Computed properties of GeSnSTe (R3m)

GeSnSTe was built from PbSnSTe (R3m; itself made from Pb2STe by substitution) by replacing Pb by Ge.

Method
Structure relaxed by PBE in the program VASP. Also run on that structure: G0W0@PBE (VASP). Relaxed separately: the machine-learned potential MACE-MPA-0.

Computing times, on virtual CPUs of a shared server
Method | k-points | One run
PBE (VASP) | 10×10×10 | 1.8 min on 1 CPU
G0W0@PBE (VASP) | 4×4×4 | 7.7 min on 16 CPUs
MACE-MPA-0 | n/a | under 1 s on 1 CPU
One run is the wall time to compute the 4-atom cell from scratch, at fixed geometry with those k-points, plus any analysis of its bands, orbitals and charges, which differs between methods.

The G0W0@PBE gap is rough, as its k-mesh is coarse. Spin-orbit coupling is left out of the properties listed below, though the crystal holds Te. The formation energy's elemental references include the S8 molecule.

Structure
Trigonal, R3m (No. 160, hexagonal axes), with a = 4.173 Å, c = 21.509 Å
S 3a (0, 0, 0.9954)
Sn 3a (0, 0, 0.2664)
Te 3a (0, 0, 0.4878)
Ge 3a (0, 0, 0.7503)

Sn has 3 S at 2.76 and 3 Te at 3.41 Å; Ge has 3 Te at 2.85 Å.

Properties
Property | Method and value
Band gap (eV) | PBE gives 0.44, G0W0@PBE gives 0.57
Formation energy (eV/atom) | PBE gives −0.230, MACE-MPA-0 gives −0.244
Volume per atom (Å³) | PBE gives 27.03, MACE-MPA-0 gives 27.43
Bulk modulus (GPa) | MACE-MPA-0 gives 35
Harmonic-mean electron mass (m_e) | PBE gives 0.266
Harmonic-mean hole mass (m_e) | PBE gives 0.17

In PBE the gap is direct; the valence edge is mainly S p, Te p and Sn s; the conduction edge is mainly Sn p and Ge p.

Stability
At 0 K, MACE-MPA-0 finds no imaginary vibration in a supercell of 16 atoms.